Relaxed structures: IrPTe

Films of IrPTe were cut with (010) or (100) faces. Each has the bulk's composition, and bare surfaces. Indices refer to the conventional cell of the ordered crystal (Pmn21). The in-plane lattice was held at the bulk's, and all atoms relaxed.

IrPTe (Pmn21), relaxed in TM (VASP):
{"group": "Pmn2_1", "cell": {"a": 3.837, "b": 4.89, "c": 6.038}, "sites": [["Ir", "2a", 0, 0.2154, 0.9995], ["P", "2a", 0, 0.0334, 0.3635], ["Te", "2a", 0, 0.4515, 0.6133]]}

The (010) surface of IrPTe (Pmn21), 9.8 Å film, relaxed in TM (VASP):
12
Lattice="6.0379 0 0 0 3.8375 0 0 0 22.3408" pbc="T T F"
Te 5.364 1.919 6.498
Ir 3.088 1.919 7.834
P 0.81 1.919 8.526
P 3.846 0 8.834
Ir 6.004 0 9.804
Te 2.307 0 10.916
Te 5.326 1.919 11.425
Ir 2.985 1.919 12.537
P 0.827 1.919 13.507
P 3.829 0 13.815
Ir 0.069 0 14.507
Te 2.345 0 15.843

The (100) surface of IrPTe (Pmn21), 9.6 Å film, relaxed in r2SCAN (VASP):
15
Lattice="4.9468 0 0 0 6.0703 0 0 0 20.6813" pbc="T T F"
Te 2.167 5.372 6.204
P 0.259 0.912 6.731
Ir 1.039 3.048 6.767
Te 2.748 2.332 8.425
Ir 3.886 6.047 8.41
P 4.792 3.884 8.474
P 0.132 0.763 10.341
Ir 1.028 3.007 10.341
Te 2.198 5.356 10.341
P 4.792 3.884 12.207
Te 2.748 2.332 12.256
Ir 3.886 6.047 12.271
P 0.259 0.912 13.95
Ir 1.039 3.048 13.915
Te 2.167 5.372 14.477

The (100) surface of IrPTe (Pmn21), 9.6 Å film, relaxed in PBEsol (VASP):
15
Lattice="4.9044 0 0 0 6.0382 0 0 0 20.6813" pbc="T T F"
Te 2.178 5.341 6.233
P 0.255 0.91 6.746
Ir 1.023 3.043 6.764
Te 2.717 2.315 8.431
Ir 3.847 6.01 8.418
P 4.756 3.871 8.481
P 0.116 0.764 10.341
Ir 1.008 2.979 10.341
Te 2.179 5.318 10.341
P 4.756 3.871 12.201
Te 2.717 2.315 12.251
Ir 3.847 6.01 12.263
P 0.255 0.91 13.935
Ir 1.023 3.043 13.917
Te 2.178 5.341 14.449

The (100) surface of IrPTe (Pmn21), 9.6 Å film, relaxed in TM (VASP):
15
Lattice="4.8896 0 0 0 6.0379 0 0 0 20.6813" pbc="T T F"
Te 2.178 5.351 6.244
P 0.252 0.909 6.736
Ir 1.026 3.046 6.765
Te 2.71 2.313 8.435
Ir 3.828 6.008 8.419
P 4.737 3.865 8.486
P 0.119 0.758 10.341
Ir 1.01 2.978 10.341
Te 2.168 5.317 10.341
Te 2.71 2.313 12.247
P 4.737 3.865 12.195
Ir 3.828 6.008 12.262
P 0.252 0.909 13.945
Ir 1.026 3.046 13.916
Te 2.178 5.351 14.437
